Ga6PAs5 (C2)

The starting structure is that of GaAs (F-43m), with 1/6 of the As replaced by P in one ordered arrangement.

We optimised the atoms and lattice with plane-wave HSE06 in our DFT code, keeping the symmetry. For comparison we relaxed it with r2SCAN (our DFT code) and the machine-learned potential SevenNet-0.

Computing times, on virtual CPUs of a shared AMD EPYC server
Method | k-points | One run
HSE06 (our DFT code) | 6×6×4 | 1.7 min on 8 CPUs
HSE06 (VASP) | 3×3×2 | not given
r2SCAN (our DFT code) | 6×6×4 | 3 min on 1 CPU
GLLB-SC (GPAW) | 6×6×4 | not given
MVS (VASP) | 6×6×4 | not given
DD-RSH-CAM (our DFT code) | 3×3×2 | 1.8 min on 1 CPU
G0W0@PBEsol (VASP) | 3×3×2 | not given
QSGW (VASP) | 2×2×1 | not given
SevenNet-0 | n/a | under 1 s on 1 CPU
One run is the wall time to compute the 12-atom cell from scratch, at fixed geometry with those k-points, plus any analysis of its bands, orbitals and charges, which differs between methods. One run of DD-RSH-CAM (our DFT code) leaves out the run for its permittivity. Semilocal runs correct the energies, forces and stresses of HSE06 (VASP) for a coarse k-mesh, and a single run's time leaves them out.

The formation energy's elemental references include orthorhombic P.

Monoclinic, C2 (No. 5), with a = 12.623 Å, b = 5.644 Å, c = 7.985 Å, β = 108.4°
P 2a (0, 0.249, 0)
Ga 4c (0.0005, 0.006, 0.756), 4c (0.3339, 0.002, 0.416), 4c (0.1628, 0.492, 0.081)
As 2b (0, 0.250, 1/2), 4c (1/3, 0.250, 0.165), 4c (0.1660, 0.750, 0.331)

At 0 K, PBEsol in our DFT code finds no imaginary vibration at the zone centre.

Method | Band gap (eV) | Formation energy (eV/atom) | Volume per atom (Å³) | Bulk modulus (GPa)
HSE06 | 1.50 | −0.471 | 22.49 | n/a
r2SCAN | 1.17 | −0.468 | 22.30 | n/a
SevenNet-0 | n/a | −0.361 | 23.21 | 62

In HSE06 the gap is direct; the valence edge is mainly As p; the conduction edge is mainly Ga s and As s. QSGW tends to overestimate gaps. The self-consistent QSGW in the program VASP gives a band gap of 1.86 eV. Local-orbital LDA in the program CP2K disagrees on the band gap, giving 0.38 eV. MVS in the program VASP disagrees on the band gap, giving 2.10 eV.

The measured band gap is 1.66 eV (quoted by Mondal et al., 2023; on samples of about this composition whose sites are disordered), while G0W0@PBEsol gives 1.42 eV.